Relaxed structures: MoPI

In MoPI, one I atom in 8 was replaced by S, Se or Te. All runs used one cell of 24 atoms, in which the atoms and the lattice relaxed.

MoPI (P63mc), relaxed in r2SCAN+rVV10 (VASP):
{"group": "P6_3mc", "cell": {"a": 3.39, "c": 12.668}, "sites": [["I", "2b", "1/3", "2/3", 0.1067], ["Mo", "2b", "1/3", "2/3", 0.7639], ["P", "2b", "1/3", "2/3", 0.3794]]}

S substituting for I in MoPI (P63mc), 1 in 8, relaxed in r2SCAN+rVV10 (VASP):
{"group": "P3m1", "cell": {"a": 6.728, "c": 12.661}, "sites": [["I", "1c", "2/3", "1/3", 0.3948], ["I", "3d", 0.0002, 0.5001, 0.8946], ["I", "3d", 0.1669, 0.3339, 0.3958], ["Mo", "1a", 0, 0, 0.2385], ["Mo", "1c", "2/3", "1/3", 0.7383], ["Mo", "3d", 0.0011, 0.5006, 0.2385], ["Mo", "3d", 0.1634, 0.3268, 0.7385], ["P", "1a", 0, 0, 0.6164], ["P", "1c", "2/3", "1/3", 0.122], ["P", "3d", 0.1661, 0.3322, 0.1212], ["P", "3d", 0.5016, 0.0032, 0.6229], ["S", "1a", 0, 0, 0.8551]]}

S substituting for I in MoPI (P63mc), 1 in 8, relaxed in rev-vdW-DF2 (VASP):
{"group": "P3m1", "cell": {"a": 6.7, "c": 12.594}, "sites": [["I", "1c", "2/3", "1/3", 0.3967], ["I", "3d", 0.0001, 0.5001, 0.8967], ["I", "3d", 0.1669, 0.3338, 0.3977], ["Mo", "1a", 0, 0, 0.2383], ["Mo", "1c", "2/3", "1/3", 0.7384], ["Mo", "3d", 0.0012, 0.5006, 0.2384], ["Mo", "3d", 0.1636, 0.3273, 0.7388], ["P", "1a", 0, 0, 0.6151], ["P", "1c", "2/3", "1/3", 0.1199], ["P", "3d", 0.1661, 0.3322, 0.1188], ["P", "3d", 0.5014, 0.0028, 0.6209], ["S", "1a", 0, 0, 0.8578]]}

Se substituting for I in MoPI (P63mc), 1 in 8, relaxed in r2SCAN+rVV10 (VASP):
{"group": "P3m1", "cell": {"a": 6.749, "c": 12.639}, "sites": [["I", "1c", "2/3", "1/3", 0.3941], ["I", "3d", 0.0005, 0.5002, 0.8939], ["I", "3d", 0.1668, 0.3336, 0.3953], ["Mo", "1a", 0, 0, 0.2379], ["Mo", "1c", "2/3", "1/3", 0.7375], ["Mo", "3d", 0.0012, 0.5006, 0.2378], ["Mo", "3d", 0.1653, 0.3307, 0.7377], ["P", "1a", 0, 0, 0.6185], ["P", "1c", "2/3", "1/3", 0.1215], ["P", "3d", 0.1661, 0.3321, 0.1207], ["P", "3d", 0.5015, 0.0031, 0.6221], ["Se", "1a", 0, 0, 0.8681]]}

Se substituting for I in MoPI (P63mc), 1 in 8, relaxed in rev-vdW-DF2 (VASP):
{"group": "P3m1", "cell": {"a": 6.72, "c": 12.574}, "sites": [["I", "1c", "2/3", "1/3", 0.3959], ["I", "3d", 0.0004, 0.5002, 0.896], ["I", "3d", 0.1668, 0.3336, 0.397], ["Mo", "1a", 0, 0, 0.2376], ["Mo", "1c", "2/3", "1/3", 0.7376], ["Mo", "3d", 0.0013, 0.5006, 0.2375], ["Mo", "3d", 0.1654, 0.3308, 0.738], ["P", "1a", 0, 0, 0.6171], ["P", "1c", "2/3", "1/3", 0.1193], ["P", "3d", 0.166, 0.332, 0.1183], ["P", "3d", 0.5013, 0.0027, 0.6202], ["Se", "1a", 0, 0, 0.8716]]}

Te substituting for I in MoPI (P63mc), 1 in 8, relaxed in r2SCAN+rVV10 (VASP):
{"group": "P3m1", "cell": {"a": 6.783, "c": 12.64}, "sites": [["I", "1c", "2/3", "1/3", 0.393], ["I", "3d", 0.0012, 0.5006, 0.8922], ["I", "3d", 0.1667, 0.3334, 0.3943], ["Mo", "1a", 0, 0, 0.2376], ["Mo", "1c", "2/3", "1/3", 0.7359], ["Mo", "3d", 0.0009, 0.5004, 0.2368], ["Mo", "3d", 0.1674, 0.3347, 0.7363], ["P", "1a", 0, 0, 0.6211], ["P", "1c", "2/3", "1/3", 0.1211], ["P", "3d", 0.1658, 0.3317, 0.1208], ["P", "3d", 0.5018, 0.0036, 0.6212], ["Te", "1a", 0, 0, 0.8864]]}

Te substituting for I in MoPI (P63mc), 1 in 8, relaxed in rev-vdW-DF2 (VASP):
{"group": "P3m1", "cell": {"a": 6.752, "c": 12.578}, "sites": [["I", "1c", "2/3", "1/3", 0.3948], ["I", "3d", 0.0011, 0.5006, 0.8942], ["I", "3d", 0.1667, 0.3334, 0.3961], ["Mo", "1a", 0, 0, 0.2375], ["Mo", "1c", "2/3", "1/3", 0.7359], ["Mo", "3d", 0.0009, 0.5004, 0.2366], ["Mo", "3d", 0.1671, 0.3342, 0.7366], ["P", "1a", 0, 0, 0.6193], ["P", "1c", "2/3", "1/3", 0.1189], ["P", "3d", 0.1658, 0.3315, 0.1184], ["P", "3d", 0.5015, 0.0031, 0.6192], ["Te", "1a", 0, 0, 0.8903]]}
